Crystal record: EuHo2S4 (Pnma)

The starting structure is Materials Project mp-1193160.

Method
VASP relaxed the atoms and the lattice in PBE+U, with PBE PAW potentials (S, Eu, Ho_3), a 520 eV cutoff, Gaussian smearing of 0.05 eV, U = 6 eV on Eu f and 2×6×2 k-points along the computed cell's own vectors. The spins are collinear and spin–orbit coupling is left out, so no moment has an orbital part. An atom's moment is the part within a sphere round it, so the atoms' moments needn't add up to the cell's. In a test, a search of spin orders like the one below ended with antiparallel spins for three in four known antiferromagnets, and with parallel ones for seven in eight ferromagnets.

Computing times, on virtual CPUs of a shared Intel Xeon server
Method | k-points | Work | Runs | Total CPU time
PBE+U (VASP) | 2×6×2 | 1 cell of 28 atoms, relaxed | 4 | 26 h
A total includes any relaxation, mostly from another method's geometry, and further runs for band edges, spin states, other properties or references, whose cells and meshes can differ.

The 4f electrons of Ho are frozen in the core, as in Ho³⁺, so no computed moment includes theirs. By Hund's rules the free ion has 10 μB, from spin and orbit together, and a crystal's field can lower that. The PBE+U formation energy is against the pure elements, each relaxed by the same method. It includes the fitted corrections of Wang et al. (2021) that the Materials Project uses: −0.503 eV for each S. In a test on known compounds, such values lay typically 0.05 eV per atom from measured enthalpies, and over 0.18 in one case of ten. It doesn't show whether the crystal is stable against other compounds.

Structure
The crystal is orthorhombic (Pnma). Its 28-atom cell in JSON:
{"lattice_angstrom": [[11.9804, 0.0, 0.0], [0.0, 3.9726, 0.0], [0.0, 0.0, 14.2909]], "species": ["S", "S", "S", "S", "S", "S", "S", "S", "S", "S", "S", "S", "S", "S", "S", "S", "Eu", "Eu", "Eu", "Eu", "Ho", "Ho", "Ho", "Ho", "Ho", "Ho", "Ho", "Ho"], "fractional": [[0.2066, 0.25, 0.8254], [0.7066, 0.25, 0.6746], [0.7934, 0.75, 0.1746], [0.2934, 0.75, 0.3254], [0.1298, 0.25, 0.528], [0.6298, 0.25, 0.972], [0.8702, 0.75, 0.472], [0.3702, 0.75, 0.028], [0.0242, 0.25, 0.2842], [0.5242, 0.25, 0.2158], [0.9758, 0.75, 0.7158], [0.4758, 0.75, 0.7842], [0.4133, 0.25, 0.5782], [0.9133, 0.25, 0.9218], [0.5867, 0.75, 0.4218], [0.0867, 0.75, 0.0782], [0.7583, 0.25, 0.3377], [0.2583, 0.25, 0.1623], [0.2417, 0.75, 0.6623], [0.7417, 0.75, 0.8377], [0.4335, 0.25, 0.3895], [0.9335, 0.25, 0.1105], [0.5665, 0.75, 0.6105], [0.0665, 0.75, 0.8895], [0.4184, 0.25, 0.8995], [0.9184, 0.25, 0.6005], [0.5816, 0.75, 0.1005], [0.0816, 0.75, 0.3995]]}

Spin moments in μB, without the 4f electrons of Ho, in the same order of atoms:
PBE+U: −0.01 −0.01 −0.01 −0.01 −0.01 −0.01 −0.01 −0.01 −0.01 −0.01 −0.01 −0.01 −0.01 −0.01 −0.01 −0.01 6.73 6.73 6.73 6.73 0.00 0.00 0.00 0.00 0.00 0.00 0.00 0.00

Results
Property | Method and value
Net spin moment of the 28-atom cell, without the 4f electrons of Ho | PBE+U gives 28.00 μB
Formation energy | PBE+U gives −2.410 eV/atom
Volume | PBE+U gives 24.29 Å³ per atom

In PBE+U the state given has parallel spins, and a gap at the computed k-points. Its spins started with sizes of 7 μB on Eu. The crystal was first relaxed from a start with parallel spins, and two other patterns of signs were then tried at that geometry. The first state is the one given. The nearest other had antiparallel spins that cancel, and lay within 1 meV per atom of Eu of it, above or below. So small a difference leaves the true order open. The relaxation kept the symmetry of the atoms and their starting spins. Any distortions of under 0.02 Å were then averaged out.